TaNi2In (Fm-3m)

This crystal was modelled from TaNi2Ga (Fm-3m) by replacing Ga by In.

How was it computed?
The geometry is from PBEsol (VASP, 450 eV cutoff) under symmetry constraints. Values from the machine-learned potential PET-OMAD-S follow a separate relaxation.

Computing times, on virtual CPUs of a shared Intel Xeon server
Method | k-points | One run
PBEsol (VASP) | 11×11×11 | 27 s on 1 CPU
r2SCAN (VASP) | 11×11×11 | 2.8 min on 1 CPU
PET-OMAD-S | n/a | under 1 s on 1 CPU
One run is the wall time to compute the 4-atom cell from scratch, at fixed geometry with those k-points, plus any analysis of its bands, orbitals and charges, which differs between methods.

The properties listed below are for a state with no moment on Ni. The thermal expansion is from quasi-harmonic theory to first order, for the perfect crystal. Against 85 measured crystals, PBEsol's mean coefficient was typically 8% off in insulators and 12% in metals, mostly too low, and one time in ten a quarter off or more. The phonons were computed in supercells, with k-meshes of their own and a smearing of 0.3 eV. The learned potential's expansion is only a rough guide: typically 10% off PBEsol's, and at times a third or more. A metal's electrons add a small part, which the learned potential leaves out. The heat capacity is that of harmonic phonons and any free electrons at the static lattice, with the work of expansion. Against 97 measured crystals, PBEsol's heat capacity was typically 1.5% off, and one time in ten 5% or more.

Where are the atoms?
The crystal is cubic (Fm-3m). Its primitive cell in extended XYZ format, in Å:
4
Lattice="0 3.0499 3.0499 3.0499 0 3.0499 3.0499 3.0499 0" pbc="T T T"
Ni 1.525 1.525 1.525
Ni 4.575 4.575 4.575
In 0 0 0
Ta 3.05 3.05 3.05

What does the calculation predict?
Formation energy (eV/atom): PBEsol gives −0.208
Volume per atom (Å³): PBEsol gives 14.18, PET-OMAD-S gives 14.18
Mean linear thermal expansion coefficient at 300 K (10⁻⁶/K): PBEsol gives 11.7, PET-OMAD-S gives 12.8
Heat capacity at constant pressure at 300 K (J/(K·mol of atoms)): PBEsol gives 24.9, PET-OMAD-S gives 24.6

It has no band gap in PBEsol, and the states at the Fermi level are mainly Ni d and Ta d.

What is known of its stability?
At 0 K, PBEsol finds no imaginary vibration at the zone centre.